Relaxed structures: Y4AsBiSb2

Biaxial strain was applied to Y4AsBiSb2 in the (001) plane. Positive strain is tensile. Indices refer to the conventional cell of the ordered crystal (Cmmm). The atoms and the rest of the lattice relaxed, so that the only stress is the imposed one.

Y4AsBiSb2 (Cmmm), relaxed in r2SCAN+SOC (our DFT code):
{"group": "Cmmm", "cell": {"a": 8.702, "b": 12.27, "c": 4.325}, "sites": [["As", "2d", 0, 0, 0.5], ["Bi", "2c", 0, 0.5, 0.5], ["Sb", "4e", 0.25, 0.25, 0], ["Y", "4g", 0.2349, 0, 0], ["Y", "4j", 0, 0.242, 0.5]]}

Y4AsBiSb2 (Cmmm), relaxed in OFR2 (VASP):
{"group": "Cmmm", "cell": {"a": 8.618, "b": 12.151, "c": 4.281}, "sites": [["As", "2d", 0, 0, 0.5], ["Bi", "2c", 0, 0.5, 0.5], ["Sb", "4e", 0.25, 0.25, 0], ["Y", "4g", 0.2351, 0, 0], ["Y", "4j", 0, 0.2422, 0.5]]}

Y4AsBiSb2 (Cmmm), relaxed in optB88-vdW (CP2K):
{"group": "Cmmm", "cell": {"a": 8.739, "b": 12.315, "c": 4.337}, "sites": [["As", "2d", 0, 0, 0.5], ["Bi", "2c", 0, 0.5, 0.5], ["Sb", "4e", 0.25, 0.25, 0], ["Y", "4g", 0.2338, 0, 0], ["Y", "4j", 0, 0.2415, 0.5]]}

Y4AsBiSb2 (Cmmm), -1.2% biaxial strain in the (001) plane, relaxed in r2SCAN (our DFT code):
{"group": "Cmmm", "cell": {"a": 8.605, "b": 12.137, "c": 4.364}, "sites": [["As", "2d", 0, 0, 0.5], ["Bi", "2c", 0, 0.5, 0.5], ["Sb", "4e", 0.25, 0.25, 0], ["Y", "4g", 0.2357, 0, 0], ["Y", "4j", 0, 0.2421, 0.5]]}

Y4AsBiSb2 (Cmmm), -1.2% biaxial strain in the (001) plane, relaxed in PBEsol (our DFT code):
{"group": "Cmmm", "cell": {"a": 8.493, "b": 11.963, "c": 4.301}, "sites": [["As", "2d", 0, 0, 0.5], ["Bi", "2c", 0, 0.5, 0.5], ["Sb", "4e", 0.25, 0.25, 0], ["Y", "4g", 0.2343, 0, 0], ["Y", "4j", 0, 0.2415, 0.5]]}

Y4AsBiSb2 (Cmmm), -1.2% biaxial strain in the (001) plane, relaxed in OFR2 (VASP):
{"group": "Cmmm", "cell": {"a": 8.513, "b": 12.005, "c": 4.317}, "sites": [["As", "2d", 0, 0, 0.5], ["Bi", "2c", 0, 0.5, 0.5], ["Sb", "4e", 0.25, 0.25, 0], ["Y", "4g", 0.2353, 0, 0], ["Y", "4j", 0, 0.242, 0.5]]}

Y4AsBiSb2 (Cmmm), -1.2% biaxial strain in the (001) plane, relaxed in HSE06 (our DFT code):
{"group": "Cmmm", "cell": {"a": 8.589, "b": 12.105, "c": 4.352}, "sites": [["As", "2d", 0, 0, 0.5], ["Bi", "2c", 0, 0.5, 0.5], ["Sb", "4e", 0.25, 0.25, 0], ["Y", "4g", 0.236, 0, 0], ["Y", "4j", 0, 0.2422, 0.5]]}

Y4AsBiSb2 (Cmmm), -1.2% biaxial strain in the (001) plane, relaxed in optB88-vdW (CP2K):
{"group": "Cmmm", "cell": {"a": 8.634, "b": 12.167, "c": 4.375}, "sites": [["As", "2d", 0, 0, 0.5], ["Bi", "2c", 0, 0.5, 0.5], ["Sb", "4e", 0.25, 0.25, 0], ["Y", "4g", 0.2342, 0, 0], ["Y", "4j", 0, 0.2412, 0.5]]}

Y4AsBiSb2 (Cmmm), -2.4% biaxial strain in the (001) plane, relaxed in r2SCAN (our DFT code):
{"group": "Cmmm", "cell": {"a": 8.5, "b": 11.99, "c": 4.401}, "sites": [["As", "2d", 0, 0, 0.5], ["Bi", "2c", 0, 0.5, 0.5], ["Sb", "4e", 0.25, 0.25, 0], ["Y", "4g", 0.236, 0, 0], ["Y", "4j", 0, 0.2418, 0.5]]}

Y4AsBiSb2 (Cmmm), -2.4% biaxial strain in the (001) plane, relaxed in PBEsol (our DFT code):
{"group": "Cmmm", "cell": {"a": 8.39, "b": 11.818, "c": 4.34}, "sites": [["As", "2d", 0, 0, 0.5], ["Bi", "2c", 0, 0.5, 0.5], ["Sb", "4e", 0.25, 0.25, 0], ["Y", "4g", 0.2345, 0, 0], ["Y", "4j", 0, 0.2414, 0.5]]}

Y4AsBiSb2 (Cmmm), -2.4% biaxial strain in the (001) plane, relaxed in OFR2 (VASP):
{"group": "Cmmm", "cell": {"a": 8.41, "b": 11.859, "c": 4.354}, "sites": [["As", "2d", 0, 0, 0.5], ["Bi", "2c", 0, 0.5, 0.5], ["Sb", "4e", 0.25, 0.25, 0], ["Y", "4g", 0.2356, 0, 0], ["Y", "4j", 0, 0.2418, 0.5]]}

Y4AsBiSb2 (Cmmm), -2.4% biaxial strain in the (001) plane, relaxed in HSE06 (our DFT code):
{"group": "Cmmm", "cell": {"a": 8.484, "b": 11.958, "c": 4.39}, "sites": [["As", "2d", 0, 0, 0.5], ["Bi", "2c", 0, 0.5, 0.5], ["Sb", "4e", 0.25, 0.25, 0], ["Y", "4g", 0.2363, 0, 0], ["Y", "4j", 0, 0.2419, 0.5]]}

Y4AsBiSb2 (Cmmm), -2.4% biaxial strain in the (001) plane, relaxed in optB88-vdW (CP2K):
{"group": "Cmmm", "cell": {"a": 8.529, "b": 12.019, "c": 4.412}, "sites": [["As", "2d", 0, 0, 0.5], ["Bi", "2c", 0, 0.5, 0.5], ["Sb", "4e", 0.25, 0.25, 0], ["Y", "4g", 0.2344, 0, 0], ["Y", "4j", 0, 0.2411, 0.5]]}

Y4AsBiSb2 (Cmmm), -3.6% biaxial strain in the (001) plane, relaxed in r2SCAN (our DFT code):
{"group": "Cmmm", "cell": {"a": 8.396, "b": 11.842, "c": 4.44}, "sites": [["As", "2d", 0, 0, 0.5], ["Bi", "2c", 0, 0.5, 0.5], ["Sb", "4e", 0.25, 0.25, 0], ["Y", "4g", 0.2362, 0, 0], ["Y", "4j", 0, 0.2416, 0.5]]}

Y4AsBiSb2 (Cmmm), -3.6% biaxial strain in the (001) plane, relaxed in PBEsol (our DFT code):
{"group": "Cmmm", "cell": {"a": 8.286, "b": 11.673, "c": 4.38}, "sites": [["As", "2d", 0, 0, 0.5], ["Bi", "2c", 0, 0.5, 0.5], ["Sb", "4e", 0.25, 0.25, 0], ["Y", "4g", 0.2347, 0, 0], ["Y", "4j", 0, 0.2413, 0.5]]}

Y4AsBiSb2 (Cmmm), -3.6% biaxial strain in the (001) plane, relaxed in r2SCAN+SOC (our DFT code):
{"group": "Cmmm", "cell": {"a": 8.388, "b": 11.829, "c": 4.435}, "sites": [["As", "2d", 0, 0, 0.5], ["Bi", "2c", 0, 0.5, 0.5], ["Sb", "4e", 0.25, 0.25, 0], ["Y", "4g", 0.2357, 0, 0], ["Y", "4j", 0, 0.2415, 0.5]]}

Y4AsBiSb2 (Cmmm), -3.6% biaxial strain in the (001) plane, relaxed in OFR2 (VASP):
{"group": "Cmmm", "cell": {"a": 8.306, "b": 11.713, "c": 4.395}, "sites": [["As", "2d", 0, 0, 0.5], ["Bi", "2c", 0, 0.5, 0.5], ["Sb", "4e", 0.25, 0.25, 0], ["Y", "4g", 0.2358, 0, 0], ["Y", "4j", 0, 0.2417, 0.5]]}

Y4AsBiSb2 (Cmmm), -3.6% biaxial strain in the (001) plane, relaxed in HSE06 (our DFT code):
{"group": "Cmmm", "cell": {"a": 8.38, "b": 11.811, "c": 4.427}, "sites": [["As", "2d", 0, 0, 0.5], ["Bi", "2c", 0, 0.5, 0.5], ["Sb", "4e", 0.25, 0.25, 0], ["Y", "4g", 0.2365, 0, 0], ["Y", "4j", 0, 0.2417, 0.5]]}

Y4AsBiSb2 (Cmmm), -3.6% biaxial strain in the (001) plane, relaxed in optB88-vdW (CP2K):
{"group": "Cmmm", "cell": {"a": 8.424, "b": 11.872, "c": 4.452}, "sites": [["As", "2d", 0, 0, 0.5], ["Bi", "2c", 0, 0.5, 0.5], ["Sb", "4e", 0.25, 0.25, 0], ["Y", "4g", 0.2347, 0, 0], ["Y", "4j", 0, 0.2409, 0.5]]}

Y4AsBiSb2 (Cmmm), -3.6% biaxial strain in the (001) plane, other dimensions held, relaxed in r2SCAN (our DFT code):
{"group": "Cmmm", "cell": {"a": 8.396, "b": 11.842, "c": 4.329}, "sites": [["As", "2d", 0, 0, 0.5], ["Bi", "2c", 0, 0.5, 0.5], ["Sb", "4e", 0.25, 0.25, 0], ["Y", "4g", 0.2355, 0, 0], ["Y", "4j", 0, 0.2419, 0.5]]}

Y4AsBiSb2 (Cmmm), -3.6% biaxial strain in the (001) plane, other dimensions held, relaxed in PBEsol (our DFT code):
{"group": "Cmmm", "cell": {"a": 8.286, "b": 11.673, "c": 4.263}, "sites": [["As", "2d", 0, 0, 0.5], ["Bi", "2c", 0, 0.5, 0.5], ["Sb", "4e", 0.25, 0.25, 0], ["Y", "4g", 0.2343, 0, 0], ["Y", "4j", 0, 0.2415, 0.5]]}

Y4AsBiSb2 (Cmmm), -3.6% biaxial strain in the (001) plane, other dimensions held, relaxed in OFR2 (VASP):
{"group": "Cmmm", "cell": {"a": 8.306, "b": 11.713, "c": 4.281}, "sites": [["As", "2d", 0, 0, 0.5], ["Bi", "2c", 0, 0.5, 0.5], ["Sb", "4e", 0.25, 0.25, 0], ["Y", "4g", 0.2353, 0, 0], ["Y", "4j", 0, 0.2419, 0.5]]}

Y4AsBiSb2 (Cmmm), -3.6% biaxial strain in the (001) plane, other dimensions held, relaxed in HSE06 (our DFT code):
{"group": "Cmmm", "cell": {"a": 8.38, "b": 11.811, "c": 4.314}, "sites": [["As", "2d", 0, 0, 0.5], ["Bi", "2c", 0, 0.5, 0.5], ["Sb", "4e", 0.25, 0.25, 0], ["Y", "4g", 0.2359, 0, 0], ["Y", "4j", 0, 0.242, 0.5]]}

Y4AsBiSb2 (Cmmm), -3.6% biaxial strain in the (001) plane, other dimensions held, relaxed in optB88-vdW (CP2K):
{"group": "Cmmm", "cell": {"a": 8.424, "b": 11.872, "c": 4.338}, "sites": [["As", "2d", 0, 0, 0.5], ["Bi", "2c", 0, 0.5, 0.5], ["Sb", "4e", 0.25, 0.25, 0], ["Y", "4g", 0.2341, 0, 0], ["Y", "4j", 0, 0.2412, 0.5]]}
